Tm2MnS3Se (Cmc21)

The starting structure is that of MgY2S4 (Cmc21), with Y replaced by Tm, Mg replaced by Mn, and the S on one of its sites replaced by Se.

VASP relaxed the atoms and the lattice in PBE, with PBE PAW potentials (S, Mn_pv, Se, Tm_3), a 520 eV cutoff, Gaussian smearing of 0.05 eV and 4×3×2 k-points along the computed cell's own vectors. The spins are collinear and spin–orbit coupling is left out, so no moment has an orbital part. An atom's moment is the part within a sphere round it, so the atoms' moments needn't add up to the cell's. In a test, such moments on V to Ni lay typically 0.2 to 0.4 μB from measured ordered moments. In a test, a search of spin orders like the one below ended with antiparallel spins for three in four known antiferromagnets, and with parallel ones for seven in eight ferromagnets.

Computing times, on virtual CPUs of a shared server
Method | k-points | Work | Runs | Total CPU time
PBE (VASP) | 4×3×2 | 1 cell of 28 atoms, relaxed | 8 | 9.9 h
A total includes any relaxation, mostly from another method's geometry, and further runs for band edges, spin states, other properties or references, whose cells and meshes can differ.

The 4f electrons of Tm are frozen in the core, as in Tm³⁺, so no computed moment includes theirs. By Hund's rules the free ion has 7 μB, from spin and orbit together, and a crystal's field can lower that. The PBE formation energy is against the pure elements, each relaxed by the same method. It includes the fitted corrections of Wang et al. (2021) that the Materials Project uses: −0.503 eV for each S and −0.472 eV for each Se. In a test on known compounds, such values lay typically 0.05 eV per atom from measured enthalpies, and over 0.18 in one case of ten. It doesn't show whether the crystal is stable against other compounds.

The crystal is orthorhombic (Cmc21). Its 28-atom cell in POSCAR format:
Tm2MnS3Se
1.0
1.8979 -6.2507 0
7.5917 0 0
0 0 12.716
S Mn Se Tm
12 4 4 8
Direct
0.5831 0.1042 0.3639
0.4169 0.3958 0.8639
0.53 0.1175 0.1061
0.47 0.3825 0.6061
0.0772 0.4807 0.2315
0.9228 0.0193 0.7315
0.5831 0.6042 0.3639
0.4169 0.8958 0.8639
0.53 0.6175 0.1061
0.47 0.8825 0.6061
0.0772 0.9807 0.2315
0.9228 0.5193 0.7315
0.2727 0.4318 0.0586
0.7273 0.0682 0.5586
0.2727 0.9318 0.0586
0.7273 0.5682 0.5586
0.9815 0.2546 0.0019
0.0185 0.2454 0.5019
0.9815 0.7546 0.0019
0.0185 0.7454 0.5019
0.7733 0.3067 0.2161
0.2267 0.1933 0.7161
0.2897 0.4276 0.4139
0.7103 0.0724 0.9139
0.7733 0.8067 0.2161
0.2267 0.6933 0.7161
0.2897 0.9276 0.4139
0.7103 0.5724 0.9139

Spin moments in μB, without the 4f electrons of Tm, in the same order of atoms:
PBE: 0.02 0.02 0.00 0.00 0.02 0.02 −0.02 −0.02 0.00 0.00 −0.02 −0.02 4.25 4.25 −4.25 −4.25 0.00 0.00 0.00 0.00 −0.04 −0.04 0.05 0.05 0.04 0.04 −0.05 −0.05

Property | Method and value
Net spin moment of the 28-atom cell, without the 4f electrons of Tm | PBE gives 0.00 μB
Formation energy | PBE gives −1.830 eV/atom
Volume | PBE gives 21.55 Å³ per atom

In PBE the state given has antiparallel spins that cancel, and a gap at the computed k-points. Its spins started with sizes of 5 μB on Mn. The cell was doubled to hold this order. The crystal was first relaxed from a start with parallel spins, and two other patterns of signs were then tried at that geometry. The lower lay 26 meV per atom of Mn below the first state, so it was relaxed in its turn and is the one given. The first had parallel spins, with a net moment of 19.98 μB for this cell. An order that wasn't tried may lie lower. The relaxation kept the symmetry of the atoms and their starting spins. Any distortions of under 0.02 Å were then averaged out.